Crystal record: Ag2CuAsSe4 (I-4)

Ag2CuAsSe4 was modelled from Ag2CuPSe4 (I-4) by replacing P by As.

Structure relaxed by r2SCAN in our DFT code. Relaxed separately: the hybrid HSE06 (VASP), PBEsol (our DFT code) and the machine-learned potential PET-MAD-S 1.6.

Computing times, on virtual CPUs of a shared AMD EPYC server
Method | k-points | One run
r2SCAN (our DFT code) | 6×6×6 | 83 s on 1 CPU
r2SCAN (GPAW) | 6×6×6 | not given
PBEsol (our DFT code) | 6×6×6 | 64 s on 1 CPU
r2SCAN+D3(BJ) (our DFT code) | 6×6×6 | 59 s on 1 CPU
SCAN0 (VASP) | 3×3×3 | not given
HSE06 (VASP) | 3×3×3 | not given
PET-MAD-S 1.6 | n/a | under 1 s on 1 CPU
One run is the wall time to compute the 8-atom cell from scratch, at fixed geometry with those k-points, plus any analysis of its bands, orbitals and charges, which differs between methods. Semilocal runs correct the energies, forces and stresses of SCAN0 (VASP) and HSE06 (VASP) for a coarse k-mesh, and a single run's time leaves them out.

The HSE06 k-mesh is coarse, which can put its gap about 0.1 eV off.

The crystal is tetragonal (I-4). Its primitive cell in extended XYZ format, in Å:
8
Lattice="-2.9859 2.9859 5.4598 2.9859 -2.9859 5.4598 2.9859 2.9859 -5.4598" pbc="T T T"
As 0 2.986 2.73
Cu 0 0 5.46
Se 1.512 -1.272 6.795
Se 1.714 1.474 -1.336
Se 1.474 4.257 1.336
Se 1.272 1.512 4.124
Ag 0 0 0
Ag 2.986 0 2.73

Cu has 4 Se at 2.38 Å; Ag has 4 Se at 2.63 to 2.68 Å; As has 4 Se at 2.39 Å.

Property | r2SCAN | HSE06 | PBEsol | PET-MAD-S 1.6
Band gap (eV) | 0.00 | 0.67 | 0.00 | n/a
Formation energy (eV/atom) | −0.139 | −0.192 | −0.057 | −0.138
Volume per atom (Å³) | 24.34 | 24.65 | 23.63 | 24.41
Bulk modulus (GPa) | n/a | n/a | 62 | 54
Harmonic-mean electron mass (m_e) | n/a | 0.090 | n/a | n/a
Harmonic-mean hole mass (m_e) | n/a | 0.22 | n/a | n/a
Shear modulus (GPa) | n/a | n/a | 14 | 14
Debye temperature from elasticity (K) | n/a | n/a | 183 | 180
Highest TO phonon at Γ (cm⁻¹) | 243 | n/a | 237 | 235

It has no band gap in r2SCAN. GAM in the program VASP disagrees on the volume per atom, giving 26.94 Å³.

At 0 K, r2SCAN finds no imaginary vibration at the zone centre.